BaCaLuAsO6 (P4/nmm)

This crystal was modelled from BaCaYSbO6 (F-43m) by replacing Sb by Nb, then replacing Nb by As, then replacing Y by Lu, then rearranging the Ca and Ba atoms into a pattern of space group P4/nmm.

We optimised the atoms and lattice with plane-wave PBE in VASP, keeping the symmetry. We then ran the hybrid HSE06 (VASP) on the result. For comparison we relaxed it with the machine-learned potential MACE-MPA-0.

Computing times, on virtual CPUs of a shared server
Method | k-points | One run
PBE (VASP) | 4×4×3 | 11 min on 2 CPUs
HSE06 (VASP) | 2×2×2 | 8.3 min on 6 CPUs
MACE-MPA-0 | n/a | under 1 s on 1 CPU
One run is the wall time to compute the 20-atom cell from scratch, at fixed geometry with those k-points, plus any analysis of its bands, orbitals and charges, which differs between methods.

A machine-learned potential finds that this structure, once disturbed, distorts and gains at least 8 meV per atom. PBE (VASP): With the Lu_3 pseudopotential, Lu's bonds to O and F come out up to about 1% shorter than in all-electron runs with the same functional, and volumes up to 4% smaller.

Method | Band gap (eV) | Formation energy (eV/atom) | Volume per atom (Å³) | Harmonic-mean electron mass (m_e)
PBE | 3.10 | −2.583 | 13.11 | 0.386
HSE06 | 4.87 | n/a | n/a | n/a
MACE-MPA-0 | n/a | −2.744 | 13.11 | n/a

In PBE the gap is direct in this ordered cell; the valence edge is mainly O p; the conduction edge is mainly As s, O p and Lu s. mBJ in the program VASP has no result, as it failed a test of convergence.

At 0 K, MACE-MPA-0 finds it unstable, with imaginary vibration at the zone centre (down to 114i cm⁻¹).

The crystal is tetragonal (P4/nmm). Its primitive cell in POSCAR format:
BaCaLuAsO6
1.0
-4.0327 -4.0327 0
-4.0327 4.0327 0
0 0 -8.062
O Ca Ba Lu As
12 2 2 2 2
Direct
0.268 0.268 0.5128
0.768 0.768 0.9872
0.732 0.732 0.5128
0.232 0.232 0.9872
0.268 0.732 0.5128
0.768 0.232 0.9872
0.732 0.268 0.5128
0.232 0.768 0.9872
0 0 0.7641
0.5 0.5 0.2729
0 0 0.2271
0.5 0.5 0.7359
0.5 0 0.75
0 0.5 0.75
0 0.5 0.25
0.5 0 0.25
0 0 0.5053
0.5 0.5 0.9947
0 0 0.9908
0.5 0.5 0.5092